Crystal record: MoNb2AlC3 (R3m)

MoNb2AlC3 was modelled from TiNb2AlC3 (R3m; itself made from Nb4C3 by substitution) by replacing Ti by Mo.

Method
PBEsol: plane-wave DFT (Quantum ESPRESSO), gave the structure
PET-OMat-S: machine-learned potential, relaxed for itself
r2SCAN: meta-GGA DFT (VASP), relaxed for itself

Computing times, on virtual CPUs of a shared Intel Xeon server
Method | k-points | One run
PBEsol (Quantum ESPRESSO) | 14×14×14 | 3.2 min on 16 CPUs
r2SCAN (VASP) | 14×14×14 | not given
OFR2 (VASP) | 14×14×14 | not given
PET-OMat-S | n/a | under 1 s on 1 CPU
One run is the wall time to compute the 7-atom cell from scratch, at fixed geometry with those k-points, plus any analysis of its bands, orbitals and charges, which differs between methods.

The formation energy's elemental references include diamond-cubic C. The density of states is a broadened average over interpolated bands, and can be 20% or more from the value at the Fermi level itself.

Structure
The crystal is trigonal (R3m). Its primitive cell in extended XYZ format, in Å:
7
Lattice="1.5488 2.6827 0 -1.5488 2.6827 0 0 -1.7885 9.6836" pbc="T T T"
C 0 0 7.154
C 0 0 0.094
C 0 3.577 2.562
Al 0 1.788 1.218
Mo 0 0 3.564
Nb 0 1.788 8.47
Nb 0 3.577 5.988

Properties
Formation energy (eV/atom): PBEsol gives −0.229, PET-OMat-S gives −0.164, r2SCAN gives −0.278
Volume per atom (Å³): PBEsol gives 11.50, PET-OMat-S gives 11.84, r2SCAN gives 11.68
Bulk modulus (GPa): PET-OMat-S gives 222
Density of states at E_F (states/eV per atom): PBEsol gives 0.33, r2SCAN gives 0.33

It has no band gap in PBEsol, and the states at the Fermi level are mainly Mo d and Nb d.

Stability
At 0 K, PET-OMat-S finds no imaginary vibration in a supercell of 28 atoms.